Computed properties of Sc2BiSbO8 (Immm)

This crystal was modelled from ScBiO4 (Cmmm) by replacing 50% of the Bi by Sb in an ordered pattern.

How was it computed?
The geometry is from HSE06 (our DFT code, 420 eV cutoff) under symmetry constraints. Single-point runs followed with the hybrid DD-r2SCANH+SOC (our DFT code). Values from r2SCAN (our DFT code) and the machine-learned potential MACE-MPA-0 follow a separate relaxation.

Computing times, on virtual CPUs of a shared AMD EPYC server
Method | k-points | One run
HSE06 (our DFT code) | 5×5×5 | 85 s on 2 CPUs
r2SCAN (our DFT code) | 5×5×5 | 42 s on 1 CPU
SCAN (VASP) | 5×5×5 | not given
mTASK (VASP) | 5×5×5 | not given
DD-r2SCANH+SOC (our DFT code) | 3×3×3 | 5 min on 2 CPUs
MACE-MPA-0 | n/a | under 1 s on 1 CPU
One run is the wall time to compute the 12-atom cell from scratch, at fixed geometry with those k-points, plus any analysis of its bands, orbitals and charges, which differs between methods. One run of DD-r2SCANH+SOC (our DFT code) leaves out the run for its permittivity.

DD-r2SCANH is a dielectric-dependent global hybrid on r2SCAN, whose share of exact exchange is 1/ε∞. By the cell's electronic permittivity in r2SCAN, 1/ε∞ is 21.6%.

Where are the atoms?
Orthorhombic, Immm (No. 71), with a = 6.398 Å, b = 6.641 Å, c = 6.918 Å
O 4g (0, 0.296, 0), 4h (0, 0.197, 1/2), 8m (0.238, 0, 0.190)
Sc 4f (0.248, 1/2, 0)
Sb 2a (0, 0, 0)
Bi 2b (1/2, 0, 0)

Sc has 6 O at 2.08 to 2.15 Å; Bi has 6 O at 2.02 to 2.13 Å; Sb has 6 O at 1.97 to 2.01 Å.

What does the calculation predict?
Band gap (eV): HSE06 gives 2.34, r2SCAN gives 1.10, DD-r2SCANH+SOC gives 3.14
Formation energy (eV/atom): HSE06 gives −2.201, r2SCAN gives −2.350, MACE-MPA-0 gives −2.311
Volume per atom (Å³): HSE06 gives 12.25, r2SCAN gives 12.35, MACE-MPA-0 gives 12.83
Bulk modulus (GPa): HSE06 gives 183, r2SCAN gives 179, MACE-MPA-0 gives 162
Harmonic-mean electron mass (m_e): r2SCAN gives 0.320
Harmonic-mean hole mass (m_e): r2SCAN gives 1.64

In HSE06 the gap is direct in this ordered cell.

What is known of its stability?
At 0 K, PBEsol in our DFT code finds no imaginary vibration at the zone centre.